Crystal record: Pb7GeO8 (Cm)

Pb7GeO8 was modelled from Sn7GeO8 (Cm; itself made from SnO by substitution) by replacing Sn by Pb.

VASP relaxed the cell in rev-vdW-DF2, with PBE PAW potentials (O, Ge_d, Pb_d), a 520 eV cutoff, Gaussian smearing of 0.02 eV. That geometry also served for the hybrid HSE06@PBE (GPAW) and r2SCAN (VASP).

Computing times, on virtual CPUs of a shared server
Method | k-points | One run
rev-vdW-DF2 (VASP) | 7×7×1 | not given
r2SCAN (VASP) | 7×7×1 | not given
HSE06@PBE (GPAW) | 4×4×1 | 6 min on 6 CPUs
One run is the wall time to compute the 16-atom cell from scratch, at fixed geometry with those k-points, plus any analysis of its bands, orbitals and charges, which differs between methods.

The HSE06@PBE k-mesh misses a band edge, which was reached by a step of 0.43 eV along the rev-vdW-DF2 bands. Spin-orbit coupling is left out of the properties listed below, though the crystal holds Pb.

The crystal is monoclinic (Cm). Its primitive cell in POSCAR format:
Pb7GeO8
1.0
2.5474 -2.4659 0.0113
2.5474 2.4659 0.0113
0.1089 0 23.6464
O Ge Pb
8 1 7
Direct
0.5662 0.5662 0.0248
0.4055 0.4055 0.2822
0.064 0.064 0.0966
0.8524 0.8524 0.3468
0.5892 0.5892 0.5157
0.4447 0.4447 0.7703
0.0876 0.0876 0.5879
0.941 0.941 0.8421
0.4879 0.4879 0.3627
0.0211 0.0211 0.001
0.9612 0.9612 0.2554
0.5148 0.5148 0.1188
0.0452 0.0452 0.4922
0.9923 0.9923 0.7465
0.5386 0.5386 0.6099
0.4881 0.4881 0.8642

Pb has 5 O at 2.23 to 2.90 Å.

Property | rev-vdW-DF2 | HSE06@PBE | r2SCAN
Band gap (eV) | 1.11 | 1.98 | 1.35
Formation energy (eV/atom) | −1.215 | n/a | n/a
Volume per atom (Å³) | 18.57 | n/a | n/a
Harmonic-mean electron mass (m_e) | 0.424 | n/a | 0.454

In rev-vdW-DF2 the gap is indirect; the valence edge is mainly O p. Local-orbital LDA in the program CP2K disagrees on the volume per atom, giving 17.24 Å³.